Trigonal In2Al4AsP5 from first principles

In2Al4AsP5 was modelled from InAl2Sb3 (P3m1; itself made from AlSb by substitution) by replacing Sb by As, then replacing 83.3% of the As by P in an ordered pattern.

We optimised the atoms and lattice with plane-wave PBEsol in GPAW, keeping the symmetry. For comparison we relaxed it with the machine-learned potential PET-OMat-S.

Computing times, on virtual CPUs of a shared server
Method | k-points | One run
PBEsol (GPAW) | 8×8×2 | 2.9 min on 2 CPUs
PET-OMat-S | n/a | under 1 s on 1 CPU
One run is the wall time to compute the 12-atom cell from scratch, at fixed geometry with those k-points, plus any analysis of its bands, orbitals and charges, which differs between methods.

The formation energy's elemental references include orthorhombic P.

{"space_group": "P3m1 (No. 156)", "abc_angstrom": [3.978, 3.978, 19.638], "angles": [90, 90, 120], "sites": [["Al", "1a", 0, 0, 0.9977], ["Al", "1a", 0, 0, 0.3338], ["Al", "1b", 0.3333, 0.6667, 0.8293], ["Al", "1a", 0, 0, 0.6704], ["In", "1b", 0.3333, 0.6667, 0.1672], ["In", "1b", 0.3333, 0.6667, 0.5034], ["P", "1b", 0.3333, 0.6667, 0.2967], ["P", "1a", 0, 0, 0.1181], ["P", "1b", 0.3333, 0.6667, 0.6329], ["P", "1a", 0, 0, 0.4543], ["As", "1b", 0.3333, 0.6667, 0.9548], ["P", "1a", 0, 0, 0.7917]]}

Property | Method and value
Band gap (eV) | PBEsol gives 1.30
Formation energy (eV/atom) | PBEsol gives −0.411, PET-OMat-S gives −0.446
Volume per atom (Å³) | PBEsol gives 22.43, PET-OMat-S gives 23.05
Bulk modulus (GPa) | PET-OMat-S gives 71

In PBEsol the gap is indirect; the valence edge is mainly P p and As p.

At 0 K, PET-OMat-S finds no imaginary vibration in a supercell of 48 atoms. Its PBEsol energy of mixing from InAl2As3 and InAl2P3 in the P3m1 structure is +5 meV/atom.